Relaxed structures: MgScRhPt

The Mg and Sc atoms of MgScRhPt were arranged in different patterns on the sites that they share. All patterns used one cell of 16 atoms with 8 of these sites, and the atoms and the lattice relaxed.

MgScRhPt (F-43m), relaxed in SG4 (VASP):
{"group": "F-43m", "cell": {"a": 6.321}, "sites": [["Mg", "4b", 0, 0, 0.5], ["Pt", "4c", 0.25, 0.25, 0.25], ["Rh", "4d", 0.25, 0.25, 0.75], ["Sc", "4a", 0, 0, 0]]}

MgScRhPt (P42/mmc), relaxed in r2SCAN (our DFT code):
{"group": "P4_2/mmc", "cell": {"a": 4.338, "c": 6.804}, "sites": [["Mg", "2e", 0, 0, 0.25], ["Pt", "2c", 0, 0.5, 0], ["Rh", "2d", 0, 0.5, 0.5], ["Sc", "2f", 0.5, 0.5, 0.25]]}

MgScRhPt (P42/mmc), relaxed in PBEsol (our DFT code):
{"group": "P4_2/mmc", "cell": {"a": 4.303, "c": 6.799}, "sites": [["Mg", "2e", 0, 0, 0.25], ["Pt", "2c", 0, 0.5, 0], ["Rh", "2d", 0, 0.5, 0.5], ["Sc", "2f", 0.5, 0.5, 0.25]]}

MgScRhPt (P42/mmc), relaxed in SG4 (VASP):
{"group": "P4_2/mmc", "cell": {"a": 4.305, "c": 6.803}, "sites": [["Mg", "2e", 0, 0, 0.25], ["Pt", "2c", 0, 0.5, 0], ["Rh", "2d", 0, 0.5, 0.5], ["Sc", "2f", 0.5, 0.5, 0.25]]}

MgScRhPt (P-42m), relaxed in PBEsol (our DFT code):
{"group": "P-42m", "cell": {"a": 6.419, "c": 6.122}, "sites": [["Mg", "1a", 0, 0, 0], ["Mg", "1b", 0.5, 0.5, 0.5], ["Mg", "2e", 0, 0.5, 0], ["Pt", "4n", 0.2484, 0.2484, 0.247], ["Rh", "4n", 0.2472, 0.2472, 0.7496], ["Sc", "1c", 0, 0, 0.5], ["Sc", "1d", 0.5, 0.5, 0], ["Sc", "2f", 0, 0.5, 0.5]]}

MgScRhPt (P-42m), relaxed in SG4 (VASP):
{"group": "P-42m", "cell": {"a": 6.418, "c": 6.133}, "sites": [["Mg", "1a", 0, 0, 0], ["Mg", "1b", 0.5, 0.5, 0.5], ["Mg", "2e", 0, 0.5, 0], ["Pt", "4n", 0.2483, 0.2483, 0.2469], ["Rh", "4n", 0.2473, 0.2473, 0.7503], ["Sc", "1c", 0, 0, 0.5], ["Sc", "1d", 0.5, 0.5, 0], ["Sc", "2f", 0, 0.5, 0.5]]}

MgScRhPt (P4/nmm), relaxed in r2SCAN (our DFT code):
{"group": "P4/nmm", "origin": 2, "cell": {"a": 4.575, "c": 6.136}, "sites": [["Mg", "2b", 0.25, 0.75, 0.5], ["Pt", "2c", 0.25, 0.25, 0.2562], ["Rh", "2c", 0.25, 0.25, 0.7506], ["Sc", "2a", 0.25, 0.75, 0]]}

MgScRhPt (P4/nmm), relaxed in PBEsol (our DFT code):
{"group": "P4/nmm", "origin": 2, "cell": {"a": 4.554, "c": 6.094}, "sites": [["Mg", "2b", 0.25, 0.75, 0.5], ["Pt", "2c", 0.25, 0.25, 0.2551], ["Rh", "2c", 0.25, 0.25, 0.752], ["Sc", "2a", 0.25, 0.75, 0]]}

MgScRhPt (P4/nmm), relaxed in SG4 (VASP):
{"group": "P4/nmm", "origin": 2, "cell": {"a": 4.554, "c": 6.101}, "sites": [["Mg", "2b", 0.25, 0.75, 0.5], ["Pt", "2c", 0.25, 0.25, 0.2555], ["Rh", "2c", 0.25, 0.25, 0.7508], ["Sc", "2a", 0.25, 0.75, 0]]}
